Relaxed structures: UFeGe

In UFeGe, one Ge atom in 8 (3-fold site) was replaced by Si or Ga. All runs used one cell of 24 atoms, in which the atoms and the lattice relaxed.

UFeGe (P21/m), spin-polarized, relaxed in PBEsol:
{"group": "P2_1/m", "cell": {"a": 6.688, "b": 4.361, "c": 6.823, "beta": 94.18}, "sites": [["Fe", "2e", 0.0307, 0.25, 0.7459], ["Fe", "2e", 0.4746, 0.25, 0.362], ["Ge", "2e", 0.129, 0.25, 0.1867], ["Ge", "2e", 0.4035, 0.25, 0.7128], ["U", "2e", 0.1895, 0.75, 0.4882], ["U", "2e", 0.2889, 0.75, 0.9609]]}

UFeGe (P21/m), spin-polarized, relaxed in LDA (doubtful):
{"group": "P2_1/m", "cell": {"a": 6.639, "b": 4.332, "c": 6.734, "beta": 94.14}, "sites": [["Fe", "2e", 0.03, 0.25, 0.747], ["Fe", "2e", 0.475, 0.25, 0.3599], ["Ge", "2e", 0.1305, 0.25, 0.186], ["Ge", "2e", 0.4046, 0.25, 0.7135], ["U", "2e", 0.1885, 0.75, 0.4897], ["U", "2e", 0.2879, 0.75, 0.9594]]}

Si substituting for Ge (3-fold site) in UFeGe (P21/m), 1 in 8, spin-polarized, relaxed in PBEsol:
24
Lattice="-6.6748 4.345 0.0056 6.6748 4.345 -0.0056 0.4851 -4.345 -6.8011" pbc="T T T"
U -1.422 -1.086 -6.522
U 5.197 -1.086 -6.542
Si 1.26 -1.086 -5.487
Ge 1.244 3.259 -5.526
Fe 0.164 1.044 -5.096
Fe 6.839 1.129 -5.102
Ge 4.329 1.082 -4.852
Ge -2.346 1.091 -4.846
Fe -3.252 3.259 -4.36
Fe 3.475 3.259 -4.352
U 1.524 1.065 -3.489
U 1.524 5.453 -3.489
U -1.021 -1.086 -3.324
U -1.018 3.259 -3.321
Fe -2.992 1.089 -2.47
Fe 3.683 1.083 -2.475
Ge 2.83 3.259 -1.966
Ge -3.83 3.259 -1.92
Fe -6.342 3.259 -1.715
Fe 0.327 3.259 -1.724
Ge -0.771 1.082 -1.272
Ge -0.771 5.435 -1.272
U 1.933 1.11 -0.249
U 1.933 5.408 -0.249

Si substituting for Ge (3-fold site) in UFeGe (P21/m), 1 in 8, spin-polarized, relaxed in LDA (doubtful):
24
Lattice="-6.623 4.3162 0.0019 6.623 4.3162 -0.0019 0.4776 -4.3162 -6.7206" pbc="T T T"
U 5.157 -1.079 -6.453
U -1.409 -1.079 -6.437
Ge 1.238 3.237 -5.463
Si 1.26 -1.079 -5.428
Fe 0.165 1.034 -5.044
Fe 6.788 1.124 -5.046
Ge -2.336 1.082 -4.795
Ge 4.287 1.076 -4.797
Fe -3.223 3.237 -4.321
Fe 3.448 3.237 -4.31
U 1.502 1.059 -3.439
U 1.502 5.415 -3.439
U -1.007 -1.079 -3.295
U -1.006 3.237 -3.29
Fe -2.974 1.081 -2.43
Fe 3.649 1.077 -2.432
Ge -3.796 3.237 -1.893
Ge 2.811 3.237 -1.936
Fe -6.299 3.237 -1.691
Fe 0.318 3.237 -1.695
Ge -0.776 1.074 -1.255
Ge -0.776 5.4 -1.255
U 1.913 1.101 -0.253
U 1.913 5.374 -0.253
